Relaxed structures: CoNi2Si6

In CoNi2Si6, one Ni atom in 8 was replaced by Zn or Pt. All runs used one cell of 36 atoms, in which the atoms and the lattice relaxed.

Zn substituting for Ni in CoNi2Si6 (P-3m1), 1 in 8, relaxed in PBEsol (VASP):
{"group": "P3m1", "cell": {"a": 7.593, "c": 9.387}, "sites": [["Co", "1c", "2/3", "1/3", 0.4993], ["Co", "3d", 0.1668, 0.3336, 0.499], ["Ni", "1b", "1/3", "2/3", 0.1675], ["Ni", "3d", 0.0004, 0.5002, 0.8337], ["Ni", "3d", 0.3346, 0.1673, 0.1677], ["Si", "1a", 0, 0, 0.0939], ["Si", "1a", 0, 0, 0.5683], ["Si", "1b", "1/3", "2/3", 0.4198], ["Si", "1b", "1/3", "2/3", 0.9196], ["Si", "1c", "2/3", "1/3", 0.2572], ["Si", "1c", "2/3", "1/3", 0.7411], ["Si", "3d", 0.0016, 0.5008, 0.0855], ["Si", "3d", 0.1673, 0.3347, 0.2567], ["Si", "3d", 0.1736, 0.3472, 0.7396], ["Si", "3d", 0.3351, 0.1675, 0.4199], ["Si", "3d", 0.3468, 0.1734, 0.9206], ["Si", "3d", 0.5008, 0.0016, 0.5773], ["Zn", "1a", 0, 0, 0.8329]]}

Pt substituting for Ni in CoNi2Si6 (P-3m1), 1 in 8, relaxed in PBEsol (VASP):
{"group": "P3m1", "cell": {"a": 7.582, "c": 9.396}, "sites": [["Co", "1c", "2/3", "1/3", 0.5054], ["Co", "3d", 0.1676, 0.3353, 0.496], ["Ni", "1b", "1/3", "2/3", 0.1626], ["Ni", "3d", 0.0011, 0.5006, 0.8332], ["Ni", "3d", 0.3378, 0.1689, 0.1693], ["Pt", "1a", 0, 0, 0.837], ["Si", "1a", 0, 0, 0.0974], ["Si", "1a", 0, 0, 0.5701], ["Si", "1b", "1/3", "2/3", 0.416], ["Si", "1b", "1/3", "2/3", 0.9161], ["Si", "1c", "2/3", "1/3", 0.2628], ["Si", "1c", "2/3", "1/3", 0.7448], ["Si", "3d", 0.0006, 0.5003, 0.0829], ["Si", "3d", 0.1676, 0.3352, 0.2551], ["Si", "3d", 0.1729, 0.3458, 0.7377], ["Si", "3d", 0.3359, 0.168, 0.421], ["Si", "3d", 0.3486, 0.1743, 0.9219], ["Si", "3d", 0.5001, 0.0001, 0.5788]]}
